Relaxed structures: Y3Sc2Al2N7

Biaxial strain was applied to Y3Sc2Al2N7 in the (0001) plane. Positive strain is tensile. The atoms and the rest of the lattice relaxed, so that the only stress is the imposed one.

Y3Sc2Al2N7 (R3m), -0.5% biaxial strain in the (0001) plane, relaxed in PBE (VASP):
{"group": "R3m", "cell": {"a": 3.234, "c": 55.278}, "sites": [["Al", "3a", 0, 0, 0.0042], ["Al", "3a", 0, 0, 0.4252], ["N", "3a", 0, 0, 0.0714], ["N", "3a", 0, 0, 0.2117], ["N", "3a", 0, 0, 0.358], ["N", "3a", 0, 0, 0.4981], ["N", "3a", 0, 0, 0.6507], ["N", "3a", 0, 0, 0.7787], ["N", "3a", 0, 0, 0.9313], ["Sc", "3a", 0, 0, 0.7147], ["Sc", "3a", 0, 0, 0.8549], ["Y", "3a", 0, 0, 0.1383], ["Y", "3a", 0, 0, 0.2912], ["Y", "3a", 0, 0, 0.5715]]}

Y3Sc2Al2N7 (R3m), -1% biaxial strain in the (0001) plane, relaxed in PBE (VASP):
{"group": "R3m", "cell": {"a": 3.218, "c": 55.398}, "sites": [["Al", "3a", 0, 0, 0.5748], ["Al", "3a", 0, 0, 0.9958], ["N", "3a", 0, 0, 0.0687], ["N", "3a", 0, 0, 0.2213], ["N", "3a", 0, 0, 0.3493], ["N", "3a", 0, 0, 0.5019], ["N", "3a", 0, 0, 0.642], ["N", "3a", 0, 0, 0.7883], ["N", "3a", 0, 0, 0.9285], ["Sc", "3a", 0, 0, 0.1451], ["Sc", "3a", 0, 0, 0.2853], ["Y", "3a", 0, 0, 0.4285], ["Y", "3a", 0, 0, 0.7088], ["Y", "3a", 0, 0, 0.8617]]}

Y3Sc2Al2N7 (R3m), -1.5% biaxial strain in the (0001) plane, relaxed in PBE (VASP):
{"group": "R3m", "cell": {"a": 3.202, "c": 55.519}, "sites": [["Al", "3a", 0, 0, 0.0042], ["Al", "3a", 0, 0, 0.4252], ["N", "3a", 0, 0, 0.0715], ["N", "3a", 0, 0, 0.2117], ["N", "3a", 0, 0, 0.358], ["N", "3a", 0, 0, 0.4981], ["N", "3a", 0, 0, 0.6508], ["N", "3a", 0, 0, 0.7787], ["N", "3a", 0, 0, 0.9313], ["Sc", "3a", 0, 0, 0.7147], ["Sc", "3a", 0, 0, 0.8549], ["Y", "3a", 0, 0, 0.1383], ["Y", "3a", 0, 0, 0.2912], ["Y", "3a", 0, 0, 0.5715]]}

Y3Sc2Al2N7 (R3m), -1.5% biaxial strain in the (0001) plane, other dimensions held, relaxed in PBE (VASP):
{"group": "R3m", "cell": {"a": 3.202, "c": 55.152}, "sites": [["Al", "3a", 0, 0, 0.0043], ["Al", "3a", 0, 0, 0.4251], ["N", "3a", 0, 0, 0.0715], ["N", "3a", 0, 0, 0.2117], ["N", "3a", 0, 0, 0.358], ["N", "3a", 0, 0, 0.4981], ["N", "3a", 0, 0, 0.6508], ["N", "3a", 0, 0, 0.7786], ["N", "3a", 0, 0, 0.9314], ["Sc", "3a", 0, 0, 0.7147], ["Sc", "3a", 0, 0, 0.8549], ["Y", "3a", 0, 0, 0.1382], ["Y", "3a", 0, 0, 0.2913], ["Y", "3a", 0, 0, 0.5715]]}
